Relaxed structures: TeO2

In TeO2, every Te atom was replaced by Si, S or Se. Each began in the structure of TeO2, and the atoms and the lattice relaxed within its symmetry.

TeO2 (P43212), relaxed in PBEsol (VASP):
{"group": "P4_32_12", "cell": {"a": 4.821, "c": 7.446}, "sites": [["O", "8b", 0.1417, 0.2495, 0.8064], ["Te", "4a", 0.0179, 0.0179, 0]]}

SO2 (P43212), relaxed in PBEsol (VASP) (doubtful):
{"group": "P4_32_12", "cell": {"a": 5.766, "c": 7.185}, "sites": [["O", "8b", 0.1473, 0.2267, 0.8344], ["S", "4a", 0.0926, 0.0926, 0]]}

SeO2 (P43212), unstable to distortion according to a learned potential, relaxed in PBEsol (VASP) (doubtful):
{"group": "P4_32_12", "cell": {"a": 4.909, "c": 6.976}, "sites": [["O", "8b", 0.1495, 0.2495, 0.8081], ["Se", "4a", 0.0569, 0.0569, 0]]}
